Relaxed structures: In4Te3

Biaxial strain was applied to In4Te3 in the (100) plane. Positive strain is tensile. The atoms and the rest of the lattice relaxed, so that the only stress is the imposed one.

In4Te3 (Pnnm), relaxed in r2SCAN (VASP):
{"group": "Pnnm", "cell": {"a": 12.986, "b": 16.003, "c": 4.472}, "sites": [["In", "4g", 0.0271, 0.1872, 0], ["In", "4g", 0.109, 0.4293, 0], ["In", "4g", 0.1455, 0.0409, 0], ["In", "4g", 0.1547, 0.7153, 0], ["Te", "4g", 0.1391, 0.2763, 0.5], ["Te", "4g", 0.1422, 0.5988, 0.5], ["Te", "4g", 0.1475, 0.9293, 0.5]]}

In4Te3 (Pnnm), relaxed in PBEsol (VASP):
{"group": "Pnnm", "cell": {"a": 12.719, "b": 15.262, "c": 4.487}, "sites": [["In", "4g", 0.0239, 0.1821, 0], ["In", "4g", 0.1025, 0.4271, 0], ["In", "4g", 0.1472, 0.031, 0], ["In", "4g", 0.1568, 0.7122, 0], ["Te", "4g", 0.134, 0.2754, 0.5], ["Te", "4g", 0.1366, 0.5914, 0.5], ["Te", "4g", 0.1484, 0.9151, 0.5]]}

In4Te3 (Pnnm), -1.5% biaxial strain in the (100) plane, relaxed in r2SCAN (VASP):
{"group": "Pnnm", "cell": {"a": 13.083, "b": 15.764, "c": 4.404}, "sites": [["In", "4g", 0.0254, 0.1861, 0], ["In", "4g", 0.1073, 0.4304, 0], ["In", "4g", 0.1451, 0.0397, 0], ["In", "4g", 0.1563, 0.7174, 0], ["Te", "4g", 0.1381, 0.277, 0.5], ["Te", "4g", 0.144, 0.5982, 0.5], ["Te", "4g", 0.1492, 0.9254, 0.5]]}

In4Te3 (Pnnm), -1.5% biaxial strain in the (100) plane, relaxed in PBEsol (VASP):
{"group": "Pnnm", "cell": {"a": 12.846, "b": 15.032, "c": 4.419}, "sites": [["In", "4g", 0.0237, 0.1812, 0], ["In", "4g", 0.1003, 0.4274, 0], ["In", "4g", 0.1482, 0.0303, 0], ["In", "4g", 0.1566, 0.7141, 0], ["Te", "4g", 0.135, 0.2754, 0.5], ["Te", "4g", 0.1374, 0.5905, 0.5], ["Te", "4g", 0.1511, 0.9115, 0.5]]}

In4Te3 (Pnnm), -3% biaxial strain in the (100) plane, relaxed in r2SCAN (VASP):
{"group": "Pnnm", "cell": {"a": 13.205, "b": 15.524, "c": 4.337}, "sites": [["In", "4g", 0.0251, 0.1857, 0], ["In", "4g", 0.1049, 0.4319, 0], ["In", "4g", 0.1454, 0.0387, 0], ["In", "4g", 0.1568, 0.7198, 0], ["Te", "4g", 0.1383, 0.2778, 0.5], ["Te", "4g", 0.1456, 0.5976, 0.5], ["Te", "4g", 0.1519, 0.9218, 0.5]]}

In4Te3 (Pnnm), -3% biaxial strain in the (100) plane, relaxed in PBEsol (VASP):
{"group": "Pnnm", "cell": {"a": 12.999, "b": 14.803, "c": 4.352}, "sites": [["In", "4g", 0.0228, 0.1799, 0], ["In", "4g", 0.0972, 0.4272, 0], ["In", "4g", 0.1493, 0.0298, 0], ["In", "4g", 0.1567, 0.7161, 0], ["Te", "4g", 0.1358, 0.2748, 0.5], ["Te", "4g", 0.1385, 0.5894, 0.5], ["Te", "4g", 0.154, 0.9081, 0.5]]}

In4Te3 (Pnnm), -4.5% biaxial strain in the (100) plane, relaxed in r2SCAN (VASP):
{"group": "Pnnm", "cell": {"a": 13.371, "b": 15.284, "c": 4.27}, "sites": [["In", "4g", 0.0238, 0.1858, 0], ["In", "4g", 0.1022, 0.4343, 0], ["In", "4g", 0.1442, 0.0384, 0], ["In", "4g", 0.1586, 0.7228, 0], ["Te", "4g", 0.1373, 0.2791, 0.5], ["Te", "4g", 0.1492, 0.5973, 0.5], ["Te", "4g", 0.1548, 0.9187, 0.5]]}

In4Te3 (Pnnm), -4.5% biaxial strain in the (100) plane, relaxed in PBEsol (VASP):
{"group": "Pnnm", "cell": {"a": 13.211, "b": 14.574, "c": 4.285}, "sites": [["In", "4g", 0.02, 0.1784, 0], ["In", "4g", 0.0951, 0.4273, 0], ["In", "4g", 0.1506, 0.0308, 0], ["In", "4g", 0.1585, 0.7187, 0], ["Te", "4g", 0.1349, 0.2735, 0.5], ["Te", "4g", 0.1401, 0.5886, 0.5], ["Te", "4g", 0.1573, 0.9057, 0.5]]}

In4Te3 (Pnnm), -4.5% biaxial strain in the (100) plane, other dimensions held, relaxed in r2SCAN (VASP):
{"group": "Pnnm", "cell": {"a": 12.987, "b": 15.284, "c": 4.27}, "sites": [["In", "4g", 0.023, 0.183, 0], ["In", "4g", 0.1007, 0.4307, 0], ["In", "4g", 0.1457, 0.0362, 0], ["In", "4g", 0.1572, 0.7187, 0], ["Te", "4g", 0.1368, 0.2773, 0.5], ["Te", "4g", 0.1427, 0.5943, 0.5], ["Te", "4g", 0.1523, 0.9169, 0.5]]}

In4Te3 (Pnnm), -4.5% biaxial strain in the (100) plane, other dimensions held, relaxed in PBEsol (VASP):
{"group": "Pnnm", "cell": {"a": 12.719, "b": 14.574, "c": 4.285}, "sites": [["In", "4g", 0.0213, 0.1777, 0], ["In", "4g", 0.094, 0.4249, 0], ["In", "4g", 0.1497, 0.0277, 0], ["In", "4g", 0.156, 0.7133, 0], ["Te", "4g", 0.1347, 0.5855, 0.5], ["Te", "4g", 0.1353, 0.2738, 0.5], ["Te", "4g", 0.1548, 0.9037, 0.5]]}
